Relaxed structures: BaSrMnO4

In BaSrMnO4, every Sr atom was replaced by Ca or Pb. Each began in the structure of BaSrMnO4, and the atoms and the lattice relaxed within its symmetry.

BaSrMnO4 (I4mm), spin-polarized, relaxed in PBEsol:
{"group": "I4mm", "cell": {"a": 3.82, "c": 12.809}, "sites": [["Ba", "2a", 0, 0, 0.9989], ["Mn", "2a", 0, 0, 0.6474], ["O", "2a", 0, 0, 0.4956], ["O", "2a", 0, 0, 0.7967], ["O", "4b", 0, 0.5, 0.1506], ["Sr", "2a", 0, 0, 0.2856]]}

BaCaMnO4 (I4mm), spin-polarized, relaxed in PBEsol:
{"group": "I4mm", "cell": {"a": 3.777, "c": 12.636}, "sites": [["Ba", "2a", 0, 0, 0.9961], ["Ca", "2a", 0, 0, 0.2789], ["Mn", "2a", 0, 0, 0.6486], ["O", "2a", 0, 0, 0.4938], ["O", "2a", 0, 0, 0.7982], ["O", "4b", 0, 0.5, 0.155]]}

BaCaMnO4 (I4mm), spin-polarized, relaxed in r2SCAN:
{"group": "I4mm", "cell": {"a": 3.807, "c": 12.791}, "sites": [["Ba", "2a", 0, 0, 0.0045], ["Ca", "2a", 0, 0, 0.7233], ["Mn", "2a", 0, 0, 0.3509], ["O", "2a", 0, 0, 0.2029], ["O", "2a", 0, 0, 0.5037], ["O", "4b", 0, 0.5, 0.3446]]}

BaPbMnO4 (I4mm), spin-polarized, unstable to distortion according to a learned potential, relaxed in HSE06:
{"group": "I4mm", "cell": {"a": 3.841, "c": 13.371}, "sites": [["Ba", "2a", 0, 0, 0.9943], ["Mn", "2a", 0, 0, 0.6483], ["O", "2a", 0, 0, 0.5092], ["O", "2a", 0, 0, 0.7913], ["O", "4b", 0, 0.5, 0.1521], ["Pb", "2a", 0, 0, 0.2783]]}

BaCaMnO4 (I4mm), held on the lattice of BaSrMnO4, spin-polarized, relaxed in HSE06:
{"group": "I4mm", "cell": {"a": 3.844, "c": 12.92}, "sites": [["Ba", "2a", 0, 0, 0.0043], ["Ca", "2a", 0, 0, 0.7278], ["Mn", "2a", 0, 0, 0.3503], ["O", "2a", 0, 0, 0.2039], ["O", "2a", 0, 0, 0.4989], ["O", "4b", 0, 0.5, 0.3447]]}

BaCaMnO4 (I4mm), held on the lattice of BaSrMnO4, spin-polarized, relaxed in PBEsol:
{"group": "I4mm", "cell": {"a": 3.82, "c": 12.809}, "sites": [["Ba", "2a", 0, 0, 0.0038], ["Ca", "2a", 0, 0, 0.7256], ["Mn", "2a", 0, 0, 0.351], ["O", "2a", 0, 0, 0.2025], ["O", "2a", 0, 0, 0.502], ["O", "4b", 0, 0.5, 0.3448]]}

BaCaMnO4 (I4mm), held on the lattice of BaSrMnO4, spin-polarized, relaxed in r2SCAN:
{"group": "I4mm", "cell": {"a": 3.855, "c": 12.923}, "sites": [["Ba", "2a", 0, 0, 0.0044], ["Ca", "2a", 0, 0, 0.727], ["Mn", "2a", 0, 0, 0.3505], ["O", "2a", 0, 0, 0.2035], ["O", "2a", 0, 0, 0.5003], ["O", "4b", 0, 0.5, 0.3444]]}
